Relaxed structures: Ba2MnTeO6

In Ba2MnTeO6, every Ba atom was replaced by Ca, Sr or Pb. Each began in the structure of Ba2MnTeO6, and the atoms and the lattice relaxed within its symmetry.

Ba2MnTeO6 (Fm-3m), spin-polarized, not the ground state, relaxed in HSE06 (our DFT code):
{"group": "Fm-3m", "cell": {"a": 8.22}, "sites": [["Ba", "8c", 0.25, 0.25, 0.25], ["Mn", "4a", 0, 0, 0], ["O", "24e", 0, 0, 0.2654], ["Te", "4b", 0, 0, 0.5]]}

Ba2MnTeO6 (Fm-3m), spin-polarized, not the ground state, relaxed in PBEsol (our DFT code):
{"group": "Fm-3m", "cell": {"a": 8.165}, "sites": [["Ba", "8c", 0.25, 0.25, 0.25], ["Mn", "4a", 0, 0, 0], ["O", "24e", 0, 0, 0.2589], ["Te", "4b", 0, 0, 0.5]]}

Ba2MnTeO6 (Fm-3m), spin-polarized, not the ground state, relaxed in r2SCAN (our DFT code):
{"group": "Fm-3m", "cell": {"a": 8.224}, "sites": [["Ba", "8c", 0.25, 0.25, 0.25], ["Mn", "4a", 0, 0, 0], ["O", "24e", 0, 0, 0.2635], ["Te", "4b", 0, 0, 0.5]]}

Ba2MnTeO6 (Fm-3m), spin-polarized, not the ground state, relaxed in PBEsol+U (VASP):
{"group": "Fm-3m", "cell": {"a": 8.195}, "sites": [["Ba", "8c", 0.25, 0.25, 0.25], ["Mn", "4a", 0, 0, 0], ["O", "24e", 0, 0, 0.2623], ["Te", "4b", 0, 0, 0.5]]}

Ba2MnTeO6 (Fm-3m), spin-polarized, not the ground state, relaxed in vdW-DF2 (VASP):
{"group": "Fm-3m", "cell": {"a": 8.428}, "sites": [["Ba", "8c", 0.25, 0.25, 0.25], ["Mn", "4a", 0, 0, 0], ["O", "24e", 0, 0, 0.2586], ["Te", "4b", 0, 0, 0.5]]}

Ba2MnTeO6 (Fm-3m), spin-polarized, not the ground state, relaxed in HSE12 (our DFT code):
{"group": "Fm-3m", "cell": {"a": 8.203}, "sites": [["Ba", "8c", 0.25, 0.25, 0.25], ["Mn", "4a", 0, 0, 0], ["O", "24e", 0, 0, 0.2658], ["Te", "4b", 0, 0, 0.5]]}

Ca2MnTeO6 (Fm-3m), spin-polarized, not the ground state, unstable to distortion according to a learned potential, relaxed in PBEsol (our DFT code):
{"group": "Fm-3m", "cell": {"a": 7.904}, "sites": [["Ca", "8c", 0.25, 0.25, 0.25], ["Mn", "4a", 0, 0, 0], ["O", "24e", 0, 0, 0.2548], ["Te", "4b", 0, 0, 0.5]]}

Ca2MnTeO6 (Fm-3m), spin-polarized, not the ground state, unstable to distortion according to a learned potential, relaxed in r2SCAN (our DFT code):
{"group": "Fm-3m", "cell": {"a": 7.929}, "sites": [["Ca", "8c", 0.25, 0.25, 0.25], ["Mn", "4a", 0, 0, 0], ["O", "24e", 0, 0, 0.2594], ["Te", "4b", 0, 0, 0.5]]}

Ca2MnTeO6 (Fm-3m), spin-polarized, not the ground state, unstable to distortion according to a learned potential, relaxed in HSE12 (our DFT code):
{"group": "Fm-3m", "cell": {"a": 7.919}, "sites": [["Ca", "8c", 0.25, 0.25, 0.25], ["Mn", "4a", 0, 0, 0], ["O", "24e", 0, 0, 0.2617], ["Te", "4b", 0, 0, 0.5]]}

Sr2MnTeO6 (Fm-3m), spin-polarized, not the ground state, unstable to distortion according to a learned potential, relaxed in PBEsol (our DFT code):
{"group": "Fm-3m", "cell": {"a": 8.006}, "sites": [["Mn", "4a", 0, 0, 0], ["O", "24e", 0, 0, 0.2564], ["Sr", "8c", 0.25, 0.25, 0.25], ["Te", "4b", 0, 0, 0.5]]}

Sr2MnTeO6 (Fm-3m), spin-polarized, not the ground state, unstable to distortion according to a learned potential, relaxed in r2SCAN (our DFT code):
{"group": "Fm-3m", "cell": {"a": 8.042}, "sites": [["Mn", "4a", 0, 0, 0], ["O", "24e", 0, 0, 0.2609], ["Sr", "8c", 0.25, 0.25, 0.25], ["Te", "4b", 0, 0, 0.5]]}

Sr2MnTeO6 (Fm-3m), spin-polarized, not the ground state, unstable to distortion according to a learned potential, relaxed in HSE12 (our DFT code):
{"group": "Fm-3m", "cell": {"a": 8.027}, "sites": [["Mn", "4a", 0, 0, 0], ["O", "24e", 0, 0, 0.2632], ["Sr", "8c", 0.25, 0.25, 0.25], ["Te", "4b", 0, 0, 0.5]]}

Pb2MnTeO6 (Fm-3m), spin-polarized, not the ground state, unstable to distortion according to a learned potential, relaxed in PBEsol (our DFT code):
{"group": "Fm-3m", "cell": {"a": 8.049}, "sites": [["Mn", "4a", 0, 0, 0], ["O", "24e", 0, 0, 0.2568], ["Pb", "8c", 0.25, 0.25, 0.25], ["Te", "4b", 0, 0, 0.5]]}

Pb2MnTeO6 (Fm-3m), spin-polarized, not the ground state, unstable to distortion according to a learned potential, relaxed in r2SCAN (our DFT code):
{"group": "Fm-3m", "cell": {"a": 8.091}, "sites": [["Mn", "4a", 0, 0, 0], ["O", "24e", 0, 0, 0.2616], ["Pb", "8c", 0.25, 0.25, 0.25], ["Te", "4b", 0, 0, 0.5]]}

Pb2MnTeO6 (Fm-3m), spin-polarized, not the ground state, unstable to distortion according to a learned potential, relaxed in PBEsol+U (VASP):
{"group": "Fm-3m", "cell": {"a": 8.058}, "sites": [["Mn", "4a", 0, 0, 0], ["O", "24e", 0, 0, 0.2603], ["Pb", "8c", 0.25, 0.25, 0.25], ["Te", "4b", 0, 0, 0.5]]}

Pb2MnTeO6 (Fm-3m), spin-polarized, not the ground state, unstable to distortion according to a learned potential, relaxed in vdW-DF2 (VASP) (doubtful):
{"group": "Fm-3m", "cell": {"a": 8.275}, "sites": [["Mn", "4a", 0, 0, 0], ["O", "24e", 0, 0, 0.2383], ["Pb", "8c", 0.25, 0.25, 0.25], ["Te", "4b", 0, 0, 0.5]]}

Pb2MnTeO6 (Fm-3m), spin-polarized, not the ground state, unstable to distortion according to a learned potential, relaxed in HSE12 (our DFT code):
{"group": "Fm-3m", "cell": {"a": 8.076}, "sites": [["Mn", "4a", 0, 0, 0], ["O", "24e", 0, 0, 0.2639], ["Pb", "8c", 0.25, 0.25, 0.25], ["Te", "4b", 0, 0, 0.5]]}

Pb2MnTeO6 (Fm-3m), held on the lattice of Ba2MnTeO6, spin-polarized, relaxed in HSE06 (our DFT code):
{"group": "Fm-3m", "cell": {"a": 8.22}, "sites": [["Mn", "4a", 0, 0, 0], ["O", "24e", 0, 0, 0.2653], ["Pb", "8c", 0.25, 0.25, 0.25], ["Te", "4b", 0, 0, 0.5]]}

Pb2MnTeO6 (Fm-3m), held on the lattice of Ba2MnTeO6, spin-polarized, relaxed in PBEsol (our DFT code):
{"group": "Fm-3m", "cell": {"a": 8.165}, "sites": [["Mn", "4a", 0, 0, 0], ["O", "24e", 0, 0, 0.2587], ["Pb", "8c", 0.25, 0.25, 0.25], ["Te", "4b", 0, 0, 0.5]]}

Pb2MnTeO6 (Fm-3m), held on the lattice of Ba2MnTeO6, spin-polarized, relaxed in r2SCAN (our DFT code):
{"group": "Fm-3m", "cell": {"a": 8.224}, "sites": [["Mn", "4a", 0, 0, 0], ["O", "24e", 0, 0, 0.2634], ["Pb", "8c", 0.25, 0.25, 0.25], ["Te", "4b", 0, 0, 0.5]]}

Pb2MnTeO6 (Fm-3m), held on the lattice of Ba2MnTeO6, spin-polarized, relaxed in HSE12 (our DFT code):
{"group": "Fm-3m", "cell": {"a": 8.203}, "sites": [["Mn", "4a", 0, 0, 0], ["O", "24e", 0, 0, 0.2657], ["Pb", "8c", 0.25, 0.25, 0.25], ["Te", "4b", 0, 0, 0.5]]}
